Crystal record: ScGe2BiS5 (R3m)

This crystal was built from ScGe2BiTe5 (R3m; itself made from Ge2Bi2Te5 by substitution) by replacing Te by S.

r2SCAN+rVV10: meta-GGA DFT (VASP), gave the structure
HSE06: hybrid DFT (VASP), at the r2SCAN+rVV10 geometry
rev-vdW-DF2: plane-wave DFT (VASP), relaxed for itself
optPBE-vdW: plane-wave DFT (VASP), relaxed for itself

Computing times, on virtual CPUs of a shared AMD EPYC server
Method | k-points | One run
r2SCAN+rVV10 (VASP) | 9×9×9 | 3.7 min on 16 CPUs
rev-vdW-DF2 (VASP) | 9×9×9 | 2.8 min on 8 CPUs
optPBE-vdW (VASP) | 9×9×9 | 3.5 min on 8 CPUs
HSE06 (VASP) | 5×5×5 | 74 min on 16 CPUs
HSE03 (VASP) | 5×5×5 | 78 min on 16 CPUs
One run is the wall time to compute the 9-atom cell from scratch, at fixed geometry with those k-points, plus any analysis of its bands, orbitals and charges, which differs between methods.

Spin-orbit coupling is left out of the properties listed below, though the crystal holds Bi. The formation energy's elemental references include the S8 molecule. optPBE-vdW is a nonlocal van der Waals functional whose exchange was fitted to molecular dimers. optPBE-vdW typically makes a semiconductor's gap 1.0 eV too narrow. The density of states is a broadened average over interpolated bands, and can be 20% or more from the value at the Fermi level itself.

Property | r2SCAN+rVV10 | HSE06 | rev-vdW-DF2 | optPBE-vdW
Band gap (eV) | 0.13 | 0.33 | 0.00 | 0.19
Formation energy (eV/atom) | −0.817 | n/a | −0.815 | −0.833
Volume per atom (Å³) | 22.76 | n/a | 22.59 | 23.95
Density of states at E_F (states/eV per atom) | n/a | n/a | 0.24 | n/a

data_ScGe2BiS5
_symmetry_space_group_name_H-M 'R3m'
_symmetry_Int_Tables_number 160
_cell_length_a 3.755
_cell_length_b 3.755
_cell_length_c 50.31
_cell_angle_alpha 90
_cell_angle_beta 90
_cell_angle_gamma 120
loop_
_atom_site_label
_atom_site_fract_x
_atom_site_fract_y
_atom_site_fract_z
Sc1 0 0 0.9018
Ge1 0 0 0.087
Ge2 0 0 0.4913
S1 0 0 0.6
S2 0 0 0.7998
S3 0 0 0.2098
S4 0 0 0.0057
S5 0 0 0.3962
Bi1 0 0 0.3084